Monoclinic Cs2KFe2O4 from first principles

The starting structure is that of K3Fe2O4 (Fddd), with the K on one of its sites replaced by Cs.

Method
VASP relaxed the atoms and the lattice in PBE+U, with PBE PAW potentials (O, K_sv, Fe_pv, Cs_sv), a 520 eV cutoff, Gaussian smearing of 0.05 eV, U = 5.3 eV on Fe d and 4×4×4 k-points along the computed cell's own vectors. r2SCAN was run once at that geometry, with no U, from the same starting spins. The spins are collinear and spin–orbit coupling is left out, so no moment has an orbital part. An atom's moment is the part within a sphere round it, so the atoms' moments needn't add up to the cell's. In a test, such moments on V to Ni lay typically 0.2 to 0.4 μB from measured ordered moments. In a test, a search of spin orders like the one below ended with antiparallel spins for three in four known antiferromagnets, and with parallel ones for seven in eight ferromagnets.

Computing times, on virtual CPUs of a shared server
Method | k-points | Work | Runs | Total CPU time
PBE+U (VASP) | 4×4×4 | 1 cell of 18 atoms, relaxed | 34 | 38 h
r2SCAN (VASP) | 4×4×4 | 1 cell of 18 atoms, fixed geometry | 1 | 6.3 h
A total includes any relaxation, mostly from another method's geometry, and further runs for band edges, spin states, other properties or references, whose cells and meshes can differ.

The PBE+U formation energy is against the pure elements, each relaxed by the same method but with no U on Fe. It includes the fitted corrections of Wang et al. (2021) that the Materials Project uses: −0.687 eV for each O and −2.256 eV for each Fe. In a test on known compounds, such values lay typically 0.05 eV per atom from measured enthalpies, and over 0.18 in one case of ten. It doesn't show whether the crystal is stable against other compounds.

Structure
The crystal is monoclinic (Cc). Its 18-atom cell in extended XYZ format, in Å:
18
Lattice="6.487 -0.1226 0 -3.1281 -6.01 0 -3.2435 0.0613 -8.7961" pbc="T T T"
O 2.569 -4.676 -2.144
O -3.299 -3.484 -8.717
O -1.735 -0.479 -4.494
O -1.382 -5.433 -4.494
O 0.182 -2.428 -8.718
O 0.89 -1.609 -2.272
O 2.426 -1.611 -6.548
O 0.862 -4.616 -6.663
K 1.67 -3.216 -4.337
K -0.009 -0.149 -0.078
Fe 1.66 -3.083 -7.72
Fe 0.037 -0.022 -3.315
Fe 3.225 -0.078 -5.491
Fe 1.716 -3.088 -1.101
Cs -3.107 -5.976 -6.933
Cs -1.543 -2.971 -6.278
Cs -1.612 -2.925 -2.574
Cs 0.067 -5.991 -1.841

Spin moments in μB, in the same order of atoms:
PBE+U: 0.08 0.21 0.21 0.20 0.20 0.08 0.21 0.21 0.00 0.00 4.19 3.74 4.19 3.74 0.00 0.00 0.00 0.00
r2SCAN: 0.19 0.28 0.28 0.27 0.27 0.19 0.28 0.28 0.00 0.00 3.94 3.66 3.94 3.66 0.00 0.00 0.00 0.00

Results
Property | Method and value
Net spin moment of the 18-atom cell | PBE+U gives 18.00 μB, r2SCAN gives 18.00 μB
Formation energy | PBE+U gives −1.485 eV/atom
Volume | PBE+U gives 19.24 Å³ per atom

In PBE+U the state given has parallel spins, and a gap at the computed k-points. Its spins started with sizes of 5 μB on Fe. The crystal was first relaxed from a start with parallel spins, and two other patterns of signs were then tried at that geometry. The first state was taken further. The nearest other had antiparallel spins that cancel, and lay within 1 meV per atom of Fe of it, above or below. So small a difference leaves the true order open. While the symmetry was kept, the lowest of these states had partly filled d levels and no gap. So it was relaxed again with no symmetry, which lets the d orbitals fill otherwise. That lowered it by 34 meV per atom, and gave the structure and values here. The orders weren't compared again. Any distortions of under 0.02 Å were then averaged out. The crystal started in the space group Fddd and ended in Cc. That change may belong to this one state at 0 K, and need not be seen in a sample.